Relaxed structures: Ru2GeSn

One point defect at a time was put into Ru2GeSn: Sn-on-Ge antisite; Ru vacancy. The perfect cell has 32 atoms. Its lattice was held, and the atoms relaxed.

Ru2GeSn (P4/mmm), relaxed in PBEsol:
{"group": "P4/mmm", "cell": {"a": 3.078, "c": 6.298}, "sites": [["Ge", "1d", 0.5, 0.5, 0.5], ["Ru", "2g", 0, 0, 0.2692], ["Sn", "1c", 0.5, 0.5, 0]]}

Ru2GeSn (P4/mmm), relaxed in r2SCAN+SOC:
{"group": "P4/mmm", "cell": {"a": 3.092, "c": 6.307}, "sites": [["Ge", "1d", 0.5, 0.5, 0.5], ["Ru", "2g", 0, 0, 0.2685], ["Sn", "1c", 0.5, 0.5, 0]]}

A neutral Sn-on-Ge antisite in Ru2GeSn (P4/mmm), 32-atom cell, relaxed in r2SCAN:
{"group": "I4/mmm", "cell": {"a": 8.747, "c": 12.611}, "sites": [["Ge", "2b", 0, 0, 0.5], ["Ge", "4c", 0, 0.5, 0], ["Ge", "8h", 0.2484, 0.2484, 0.5], ["Ru", "16n", 0, 0.2494, 0.3841], ["Ru", "16n", 0, 0.2552, 0.1179], ["Sn", "2a", 0, 0, 0], ["Sn", "4d", 0, 0.5, 0.25], ["Sn", "4e", 0, 0, 0.2509], ["Sn", "8f", 0.25, 0.25, 0.25]]}

A neutral Sn-on-Ge antisite in Ru2GeSn (P4/mmm), 32-atom cell, relaxed in PBEsol:
{"group": "I4/mmm", "cell": {"a": 8.705, "c": 12.595}, "sites": [["Ge", "2b", 0, 0, 0.5], ["Ge", "4c", 0, 0.5, 0], ["Ge", "8h", 0.2484, 0.2484, 0.5], ["Ru", "16n", 0, 0.2494, 0.3844], ["Ru", "16n", 0, 0.2553, 0.1176], ["Sn", "2a", 0, 0, 0], ["Sn", "4d", 0, 0.5, 0.25], ["Sn", "4e", 0, 0, 0.2508], ["Sn", "8f", 0.25, 0.25, 0.25]]}

A neutral Sn-on-Ge antisite in Ru2GeSn (P4/mmm), 32-atom cell, relaxed in r2SCAN+SOC:
{"group": "I4/mmm", "cell": {"a": 8.746, "c": 12.614}, "sites": [["Ge", "2b", 0, 0, 0.5], ["Ge", "4c", 0, 0.5, 0], ["Ge", "8h", 0.2483, 0.2483, 0.5], ["Ru", "16n", 0, 0.2494, 0.384], ["Ru", "16n", 0, 0.2552, 0.118], ["Sn", "2a", 0, 0, 0], ["Sn", "4d", 0, 0.5, 0.25], ["Sn", "4e", 0, 0, 0.2509], ["Sn", "8f", 0.25, 0.25, 0.25]]}

A neutral Ru vacancy in Ru2GeSn (P4/mmm), 32-atom cell, relaxed in r2SCAN:
{"group": "I4mm", "cell": {"a": 8.747, "c": 12.611}, "sites": [["Ge", "8d", 0, 0.247, 0.2474], ["Ge", "8d", 0, 0.2514, 0.7513], ["Ru", "2a", 0, 0, 0.3588], ["Ru", "2a", 0, 0, 0.6337], ["Ru", "2a", 0, 0, 0.8635], ["Ru", "4b", 0, 0.5, 0.1342], ["Ru", "4b", 0, 0.5, 0.3672], ["Ru", "8c", 0.2487, 0.2487, 0.6346], ["Ru", "8c", 0.25, 0.25, 0.3657], ["Sn", "8d", 0, 0.2437, 0.0037], ["Sn", "8d", 0, 0.2501, 0.4991]]}

A neutral Ru vacancy in Ru2GeSn (P4/mmm), 32-atom cell, relaxed in PBEsol:
{"group": "I4mm", "cell": {"a": 8.705, "c": 12.595}, "sites": [["Ge", "8d", 0, 0.2469, 0.2473], ["Ge", "8d", 0, 0.2515, 0.7514], ["Ru", "2a", 0, 0, 0.3587], ["Ru", "2a", 0, 0, 0.6344], ["Ru", "2a", 0, 0, 0.8633], ["Ru", "4b", 0, 0.5, 0.1345], ["Ru", "4b", 0, 0.5, 0.3668], ["Ru", "8c", 0.2486, 0.2486, 0.635], ["Ru", "8c", 0.2499, 0.2499, 0.3653], ["Sn", "8d", 0, 0.2438, 0.0036], ["Sn", "8d", 0, 0.2501, 0.4991]]}

A neutral Ru vacancy in Ru2GeSn (P4/mmm), 32-atom cell, relaxed in r2SCAN+SOC:
{"group": "I4mm", "cell": {"a": 8.746, "c": 12.614}, "sites": [["Ge", "8d", 0, 0.2469, 0.2474], ["Ge", "8d", 0, 0.2514, 0.7513], ["Ru", "2a", 0, 0, 0.3589], ["Ru", "2a", 0, 0, 0.6337], ["Ru", "2a", 0, 0, 0.8634], ["Ru", "4b", 0, 0.5, 0.1341], ["Ru", "4b", 0, 0.5, 0.3672], ["Ru", "8c", 0.2487, 0.2487, 0.6346], ["Ru", "8c", 0.25, 0.25, 0.3657], ["Sn", "8d", 0, 0.2437, 0.0037], ["Sn", "8d", 0, 0.2501, 0.4991]]}
